Relaxed structures: MnIrPtAu

In MnIrPtAu, every Ir atom was replaced by Co, Cu or Rh. Each began in the structure of MnIrPtAu, and the atoms and the lattice relaxed within its symmetry.

MnIrPtAu (Pmmm), spin-polarized, relaxed in HSE06:
{"group": "Pmmm", "cell": {"a": 3.873, "b": 3.967, "c": 3.988}, "sites": [["Au", "1g", 0, 0.5, 0.5], ["Ir", "1d", 0.5, 0, 0.5], ["Mn", "1a", 0, 0, 0], ["Pt", "1f", 0.5, 0.5, 0]]}

MnIrPtAu (Pmmm), spin-polarized, relaxed in HSEsol:
{"group": "Pmmm", "cell": {"a": 3.833, "b": 3.933, "c": 3.95}, "sites": [["Au", "1g", 0, 0.5, 0.5], ["Ir", "1d", 0.5, 0, 0.5], ["Mn", "1a", 0, 0, 0], ["Pt", "1f", 0.5, 0.5, 0]]}

MnCoPtAu (Pmmm), spin-polarized, not the ground state, relaxed in PBEsol:
{"group": "Pmmm", "cell": {"a": 3.815, "b": 3.873, "c": 7.51}, "sites": [["Au", "2r", 0, 0.5, 0.2499], ["Co", "1f", 0.5, 0.5, 0], ["Co", "1h", 0.5, 0.5, 0.5], ["Mn", "1a", 0, 0, 0], ["Mn", "1c", 0, 0, 0.5], ["Pt", "2s", 0.5, 0, 0.2526]]}

MnCoPtAu (Pmmm), spin-polarized, not the ground state, relaxed in HSEsol:
{"group": "Pmmm", "cell": {"a": 3.861, "b": 4.012, "c": 7.596}, "sites": [["Au", "2s", 0.5, 0, 0.2511], ["Co", "1f", 0.5, 0.5, 0], ["Co", "1h", 0.5, 0.5, 0.5], ["Mn", "1a", 0, 0, 0], ["Mn", "1c", 0, 0, 0.5], ["Pt", "2r", 0, 0.5, 0.2475]]}

MnCuPtAu (Pmmm), spin-polarized, relaxed in PBEsol:
{"group": "Pmmm", "cell": {"a": 3.68, "b": 3.901, "c": 3.973}, "sites": [["Au", "1d", 0.5, 0, 0.5], ["Cu", "1g", 0, 0.5, 0.5], ["Mn", "1a", 0, 0, 0], ["Pt", "1f", 0.5, 0.5, 0]]}

MnCuPtAu (Pmmm), spin-polarized, relaxed in HSEsol:
{"group": "Pmmm", "cell": {"a": 3.745, "b": 3.905, "c": 3.981}, "sites": [["Au", "1d", 0.5, 0, 0.5], ["Cu", "1g", 0, 0.5, 0.5], ["Mn", "1a", 0, 0, 0], ["Pt", "1f", 0.5, 0.5, 0]]}

MnRhPtAu (Pmmm), spin-polarized, relaxed in PBEsol:
{"group": "Pmmm", "cell": {"a": 3.82, "b": 3.911, "c": 3.911}, "sites": [["Au", "1g", 0, 0.5, 0.5], ["Mn", "1a", 0, 0, 0], ["Pt", "1f", 0.5, 0.5, 0], ["Rh", "1d", 0.5, 0, 0.5]]}

MnCuPtAu (Pmmm), held on the lattice of MnIrPtAu, spin-polarized, relaxed in r2SCAN:
{"group": "Pmmm", "cell": {"a": 3.867, "b": 3.956, "c": 3.965}, "sites": [["Au", "1g", 0, 0.5, 0.5], ["Cu", "1f", 0.5, 0.5, 0], ["Mn", "1a", 0, 0, 0], ["Pt", "1d", 0.5, 0, 0.5]]}

MnCuPtAu (Pmmm), held on the lattice of MnIrPtAu, spin-polarized, relaxed in PBEsol:
{"group": "Pmmm", "cell": {"a": 3.828, "b": 3.904, "c": 3.931}, "sites": [["Au", "1g", 0, 0.5, 0.5], ["Cu", "1f", 0.5, 0.5, 0], ["Mn", "1a", 0, 0, 0], ["Pt", "1d", 0.5, 0, 0.5]]}

MnCuPtAu (Pmmm), held on the lattice of MnIrPtAu, spin-polarized, relaxed in HSEsol:
{"group": "Pmmm", "cell": {"a": 3.833, "b": 3.933, "c": 3.95}, "sites": [["Au", "1g", 0, 0.5, 0.5], ["Cu", "1d", 0.5, 0, 0.5], ["Mn", "1a", 0, 0, 0], ["Pt", "1f", 0.5, 0.5, 0]]}
